Ti6Ge2Si (P-62m)

This crystal was modelled from Ni6Ge2Si (P-62m) by replacing Ni by Ti.

Method
The geometry is from PBEsol (our DFT code, 420 eV cutoff) under symmetry constraints. Single-point runs followed with the hybrid HSE06 (our DFT code). Values from the machine-learned potential MACE-MPA-0 follow a separate relaxation.

Computing times, on virtual CPUs of a shared AMD EPYC server
Method | k-points | One run
PBEsol (our DFT code) | 6×6×11 | 59 s on 1 CPU
r2SCAN (VASP) | 6×6×11 | not given
HSE06 (our DFT code) | 6×6×10 | 2.7 min on 8 CPUs
MACE-MPA-0 | n/a | under 1 s on 1 CPU
One run is the wall time to compute the 9-atom cell from scratch, at fixed geometry with those k-points, plus any analysis of its bands, orbitals and charges, which differs between methods.

The resistivity is only the part that phonons cause in a perfect, ordered crystal, by the Boltzmann equation with harmonic phonons and no thermal expansion. In tests, half of 74 compounds measured 1.1 to 2 times r2SCAN's value, or 1.2 to 2.1 times PBEsol's, in part from their defects. A quarter measured more, carbides often several times as much, and a few about a third less than was computed. The mean over directions is the inverse of the mean conductivity, and is near a polycrystal's value. HSE06 tends to make a metal's bands too wide and its moments too large, so a GGA is often nearer to measurement. The density of states is a broadened average over interpolated bands, and can be 20% or more from the value at the Fermi level itself.

Structure
The crystal is hexagonal, P-62m (No. 189), with a = 6.852 Å, c = 3.473 Å. Its sites are Si 1b (0, 0, 1/2); Ti 3f (0, 0.2550, 0), 3g (0, 0.6008, 1/2); Ge 2c (1/3, 2/3, 0).

Properties
Property | Method and value
Formation energy (eV/atom) | PBEsol gives −0.720, MACE-MPA-0 gives −0.666
Volume per atom (Å³) | PBEsol gives 15.69, MACE-MPA-0 gives 15.96
Resistivity from phonons at 300 K (mean over directions), in μΩ cm | PBEsol gives 28.6
Bulk modulus (GPa) | PBEsol gives 144, MACE-MPA-0 gives 152
Density of states at E_F (states/eV per atom) | PBEsol gives 0.55, HSE06 gives 0.37

It has no band gap in PBEsol, and the states at the Fermi level are mainly Ti d. It has none in HSE06 either.

Stability
At 0 K, PBEsol finds no imaginary vibration in a supercell of 108 atoms.